Relaxed structures: C15H10O2

Hydrostatic pressure was applied to C15H10O2. The atoms and the lattice relaxed at each pressure.

C15H10O2 (P-1), at 2 GPa, relaxed in LDA (CP2K):
{"group": "P-1", "cell": {"a": 3.456, "b": 8.97, "c": 14.038, "alpha": 77.82, "beta": 85.71, "gamma": 89.28}, "sites": [["C", "2i", 0.0047, 0.5681, 0.2116], ["C", "2i", 0.0053, 0.9898, 0.1462], ["C", "2i", 0.0672, 0.28, 0.7798], ["C", "2i", 0.0714, 0.839, 0.1408], ["C", "2i", 0.1952, 0.5363, 0.1297], ["C", "2i", 0.2091, 0.9704, 0.7756], ["C", "2i", 0.2522, 0.2397, 0.6962], ["C", "2i", 0.2739, 0.8012, 0.0581], ["C", "2i", 0.302, 0.8168, 0.7755], ["C", "2i", 0.3297, 0.6532, 0.0515], ["C", "2i", 0.335, 0.0869, 0.6933], ["C", "2i", 0.3521, 0.3579, 0.6095], ["C", "2i", 0.3624, 0.1074, 0.3827], ["C", "2i", 0.4455, 0.9578, 0.3849], ["C", "2i", 0.488, 0.2217, 0.3017], ["H", "2i", 0.0959, 0.5246, 0.7289], ["H", "2i", 0.1153, 0.0806, 0.0859], ["H", "2i", 0.1904, 0.1389, 0.4437], ["H", "2i", 0.2044, 0.73, 0.8394], ["H", "2i", 0.2482, 0.4171, 0.1265], ["H", "2i", 0.3358, 0.8711, 0.4473], ["H", "2i", 0.3647, 0.4233, 0.4637], ["H", "2i", 0.3806, 0.8941, 0.9989], ["H", "2i", 0.4152, 0.3405, 0.3011], ["H", "2i", 0.4872, 0.6254, 0.9873], ["O", "2i", 0.2522, 0.3335, 0.5274], ["O", "2i", 0.4749, 0.5223, 0.384]]}
